Relaxed structures: Cs2Au2I3Cl3

A uniaxial stress strained Cs2Au2I3Cl3 along [001]. Positive strain is tensile. Indices refer to the conventional cell of the ordered crystal (Fmm2). On the tetragonal axes of the simpler crystal in which Cl and I aren't told apart, [001] is of the type <110>. The atoms and the rest of the lattice relaxed, so that the only stress is the imposed one.

Cs2Au2I3Cl3 (Fmm2), -1.2% uniaxial strain along [001], relaxed in PBE (VASP):
{"group": "Fmm2", "cell": {"a": 11.526, "b": 12.302, "c": 11.197}, "sites": [["Au", "4a", 0, 0, 0.0114], ["Au", "4a", 0, 0, 0.5003], ["Cl", "4a", 0, 0, 0.2276], ["Cl", "8d", 0.2025, 0, 0.0096], ["Cs", "8b", 0.25, 0.25, 0.2414], ["I", "4a", 0, 0, 0.7713], ["I", "8c", 0, 0.2115, 0.4938]]}

Cs2Au2I3Cl3 (Fmm2), -2.4% uniaxial strain along [001], relaxed in PBE (VASP):
{"group": "Fmm2", "cell": {"a": 11.587, "b": 12.297, "c": 11.061}, "sites": [["Au", "4a", 0, 0, 0.012], ["Au", "4a", 0, 0, 0.4981], ["Cl", "4a", 0, 0, 0.232], ["Cl", "8d", 0.2015, 0, 0.01], ["Cs", "8b", 0.25, 0.25, 0.2414], ["I", "4a", 0, 0, 0.7684], ["I", "8c", 0, 0.2122, 0.4933]]}

Cs2Au2I3Cl3 (Fmm2), -3.6% uniaxial strain along [001], relaxed in PBE (VASP):
{"group": "Fmm2", "cell": {"a": 11.66, "b": 12.278, "c": 10.925}, "sites": [["Au", "4a", 0, 0, 0.0122], ["Au", "4a", 0, 0, 0.4961], ["Cl", "4a", 0, 0, 0.237], ["Cl", "8d", 0.2003, 0, 0.01], ["Cs", "8b", 0.25, 0.25, 0.2419], ["I", "4a", 0, 0, 0.7645], ["I", "8c", 0, 0.2132, 0.4933]]}

Cs2Au2I3Cl3 (Fmm2), -3.6% uniaxial strain along [001], other dimensions held, relaxed in PBE (VASP):
{"group": "Fmm2", "cell": {"a": 11.472, "b": 12.3, "c": 10.925}, "sites": [["Au", "4a", 0, 0, 0.0123], ["Au", "4a", 0, 0, 0.4961], ["Cl", "4a", 0, 0, 0.2364], ["Cl", "8d", 0.2035, 0, 0.0101], ["Cs", "8b", 0.25, 0.25, 0.2419], ["I", "4a", 0, 0, 0.7651], ["I", "8c", 0, 0.2129, 0.4931]]}
